Computed properties of B3AlNAsP2 (Pm)

This crystal was derived from Ga3AlNP3 (Amm2; itself made from GaP by substitution) by replacing Ga by B, then replacing 33.3% of the P by As in an ordered pattern.

VASP relaxed the cell in r2SCAN, with PBE PAW potentials (B, N, Al, P, As), a 520 eV cutoff, Gaussian smearing of 0.02 eV. That geometry also served for G0W0@HSE06 (VASP). A copy was also relaxed with PBEsol (VASP).

Computing times, on virtual CPUs of a shared Intel Xeon server
Method | k-points | One run
r2SCAN (VASP) | 8×5×5 | not given
PBEsol (VASP) | 8×5×5 | not given
SCAN (GPAW) | 8×5×5 | 7.3 min on 2 CPUs
MGGAC (VASP) | 8×5×5 | not given
r2SCANh (VASP) | 5×3×3 | not given
HSE06 (VASP) | 5×3×3 | not given
G0W0@HSE06 (VASP) | 6×3×3 | not given
evGW0@r2SCAN (VASP) | 4×3×3 | not given
One run is the wall time to compute the 8-atom cell from scratch, at fixed geometry with those k-points, plus any analysis of its bands, orbitals and charges, which differs between methods. Semilocal runs correct the energies, forces and stresses of r2SCANh (VASP) and HSE06 (VASP) for a coarse k-mesh, and a single run's time leaves them out.

The G0W0@HSE06 gap is rough, as its basis and k-mesh aren't fully converged. The formation energy's elemental references include orthorhombic P.

The crystal is monoclinic, Pm (No. 6), with a = 5.666 Å, b = 3.239 Å, c = 5.679 Å, β = 110.3°. Its sites are N 1b (0.354, 1/2, 0.643); Al 1a (0.472, 0, 0.541); As 1a (0.374, 0, 0.104); P 1a (0.902, 0, 0.631), 1b (0.877, 1/2, 0.114); B 1a (0.995, 0, 0.992), 1b (0.041, 1/2, 0.522), 1b (0.485, 1/2, 0.952).

At 0 K, PBEsol finds no imaginary vibration at the zone centre. Its r2SCAN energy of mixing from B3AlNP3 and B3AlNAs3 in the Amm2 structure is +23 meV/atom.

Property | r2SCAN | G0W0@HSE06 | PBEsol
Band gap (eV) | 0.34 | 1.21 | 0.15
Formation energy (eV/atom) | −0.399 | n/a | −0.340
Volume per atom (Å³) | 12.22 | n/a | 12.14
Bulk modulus (GPa) | 156 | n/a | 153

The self-consistent evGW0@r2SCAN in the program VASP gives a band gap of 0.99 eV.